Relaxed structures: CoSi2

Hydrostatic pressure was applied to CoSi2. The atoms and the lattice relaxed at each pressure.

CoSi2 (Fm-3m), relaxed in SCAN (VASP):
{"group": "Fm-3m", "cell": {"a": 5.3}, "sites": [["Co", "4a", 0, 0, 0], ["Si", "8c", 0.25, 0.25, 0.25]]}

CoSi2 (Fm-3m), at 3 GPa, relaxed in PBEsol (Quantum ESPRESSO):
{"group": "Fm-3m", "cell": {"a": 5.285}, "sites": [["Co", "4a", 0, 0, 0], ["Si", "8c", 0.25, 0.25, 0.25]]}

CoSi2 (Fm-3m), at 3 GPa, relaxed in SCAN (VASP):
{"group": "Fm-3m", "cell": {"a": 5.274}, "sites": [["Co", "4a", 0, 0, 0], ["Si", "8c", 0.25, 0.25, 0.25]]}

CoSi2 (Fm-3m), at 6 GPa, relaxed in PBEsol (Quantum ESPRESSO):
{"group": "Fm-3m", "cell": {"a": 5.258}, "sites": [["Co", "4a", 0, 0, 0], ["Si", "8c", 0.25, 0.25, 0.25]]}

CoSi2 (Fm-3m), at 6 GPa, relaxed in SCAN (VASP):
{"group": "Fm-3m", "cell": {"a": 5.249}, "sites": [["Co", "4a", 0, 0, 0], ["Si", "8c", 0.25, 0.25, 0.25]]}

CoSi2 (Fm-3m), at 12 GPa, relaxed in PBEsol (Quantum ESPRESSO):
{"group": "Fm-3m", "cell": {"a": 5.215}, "sites": [["Co", "4a", 0, 0, 0], ["Si", "8c", 0.25, 0.25, 0.25]]}

CoSi2 (Fm-3m), at 12 GPa, relaxed in SCAN (VASP):
{"group": "Fm-3m", "cell": {"a": 5.205}, "sites": [["Co", "4a", 0, 0, 0], ["Si", "8c", 0.25, 0.25, 0.25]]}
